Relaxed structures: NbSe2

Biaxial strain was applied to a sheet of NbSe2 in its plane. Positive strain is tensile. Only the atoms relaxed in the strained cells.

A sheet of NbSe2, relaxed in LDA (VASP):
3
Lattice="3.3987 0 0 -1.6994 2.9434 0 0 0 16.3615" pbc="T T F"
Se 0 1.962 6.515
Nb 1.699 0.981 8.181
Se 0 1.962 9.847

A sheet of NbSe2, -0.75% biaxial strain in its plane, relaxed in LDA (VASP):
3
Lattice="3.3737 0 0 -1.6868 2.9217 0 0 0 16.3615" pbc="T T F"
Se 0 1.948 6.506
Nb 1.687 0.974 8.181
Se 0 1.948 9.856

A sheet of NbSe2, -0.75% biaxial strain in its plane, relaxed in r2SCAN (VASP):
3
Lattice="3.4531 0 0 -1.7266 2.9905 0 0 0 16.3615" pbc="T T F"
Se 0 1.994 6.512
Nb 1.727 0.997 8.181
Se 0 1.994 9.849

A sheet of NbSe2, +0.75% biaxial strain in its plane, relaxed in LDA (VASP):
3
Lattice="3.4246 0 0 -1.7123 2.9658 0 0 0 16.3615" pbc="T T F"
Se 0 1.977 6.524
Nb 1.712 0.989 8.181
Se 0 1.977 9.838

A sheet of NbSe2, +0.75% biaxial strain in its plane, relaxed in r2SCAN (VASP):
3
Lattice="3.5053 0 0 -1.7527 3.0357 0 0 0 16.3615" pbc="T T F"
Se 0 2.024 6.529
Nb 1.753 1.012 8.181
Se 0 2.024 9.833

A sheet of NbSe2, +1.5% biaxial strain in its plane, relaxed in LDA (VASP):
3
Lattice="3.4501 0 0 -1.7251 2.9879 0 0 0 16.3615" pbc="T T F"
Se 0 1.992 6.532
Nb 1.725 0.996 8.181
Se 0 1.992 9.829

A sheet of NbSe2, +1.5% biaxial strain in its plane, relaxed in r2SCAN (VASP):
3
Lattice="3.5314 0 0 -1.7657 3.0583 0 0 0 16.3615" pbc="T T F"
Se 0 2.039 6.537
Nb 1.766 1.019 8.181
Se 0 2.039 9.825
